Relaxed structures: Pd8Te

The outermost plane of Pd on both faces of a (110) film of Pd8Te was replaced by Ni, Cu or Pt. The film has 18 atoms in its cell. They relaxed, at the in-plane lattice that an earlier step gave it.

A (110) film of Pd8Te, about 12 Å thick, relaxed in PBEsol:
18
Lattice="6.1821 0.0001 0 -1.2878 3.7768 0 0 0 22.7976" pbc="T T F"
Pd 0 0 6.535
Pd 3.682 1.256 6.586
Pd 1.212 2.521 6.586
Te -0.644 1.888 8.41
Pd 1.872 0.638 8.507
Pd 3.022 3.139 8.507
Pd 0 0 10.437
Pd 3.692 1.259 10.444
Pd 1.202 2.518 10.444
Pd 1.846 0.629 12.354
Pd -0.644 1.888 12.36
Pd 3.049 3.147 12.354
Pd 3.666 1.25 14.291
Pd 1.228 2.527 14.291
Te 0 0 14.387
Pd 1.856 0.633 16.212
Pd 3.038 3.144 16.212
Pd -0.644 1.888 16.263

A (110) film of Pd8Te, about 12 Å thick, with Ni for the outermost Pd, spin-polarized, relaxed in PBEsol:
18
Lattice="6.1821 0.0001 0 -1.2878 3.7768 0 0 0 22.7278" pbc="T T F"
Ni 0 0 6.845
Ni 3.981 1.357 6.833
Ni 0.913 2.419 6.833
Pd 1.945 0.663 8.335
Pd 2.949 3.114 8.335
Te -0.644 1.888 8.592
Pd 0 0 10.369
Pd 3.669 1.251 10.39
Pd 1.226 2.526 10.39
Pd 1.87 0.638 12.338
Pd 3.025 3.139 12.338
Pd -0.644 1.888 12.359
Te 0 0 14.136
Pd 3.593 1.225 14.393
Pd 1.301 2.552 14.393
Ni 1.557 0.531 15.895
Ni -0.644 1.888 15.883
Ni 3.337 3.246 15.895

A (110) film of Pd8Te, about 12 Å thick, with Cu for the outermost Pd, relaxed in PBEsol:
18
Lattice="6.1821 0.0001 0 -1.2878 3.7768 0 0 0 22.7278" pbc="T T F"
Cu 0 0 6.631
Cu 3.647 1.243 6.656
Cu 1.248 2.533 6.656
Pd 1.853 0.632 8.328
Pd 3.041 3.145 8.328
Te -0.644 1.888 8.589
Pd 0 0 10.405
Pd 3.66 1.248 10.378
Pd 1.235 2.529 10.378
Pd -0.644 1.888 12.322
Pd 1.879 0.641 12.35
Pd 3.016 3.136 12.35
Te 0 0 14.139
Pd 3.685 1.257 14.4
Pd 1.209 2.52 14.4
Cu 1.892 0.645 16.072
Cu -0.644 1.888 16.097
Cu 3.003 3.132 16.072

A (110) film of Pd8Te, about 12 Å thick, with Pt for the outermost Pd, relaxed in PBEsol:
18
Lattice="6.1821 0.0001 0 -1.2878 3.7768 0 0 0 22.7278" pbc="T T F"
Pt 0 0 6.484
Pt 3.644 1.243 6.531
Pt 1.25 2.534 6.531
Te -0.644 1.888 8.344
Pd 1.871 0.638 8.485
Pd 3.023 3.139 8.485
Pd 0 0 10.402
Pd 3.697 1.261 10.412
Pd 1.197 2.516 10.412
Pd 1.841 0.628 12.316
Pd -0.644 1.888 12.326
Pd 3.053 3.149 12.316
Pd 3.667 1.25 14.243
Pd 1.227 2.526 14.243
Te 0 0 14.384
Pt 1.894 0.646 16.196
Pt -0.644 1.888 16.244
Pt 3 3.131 16.196
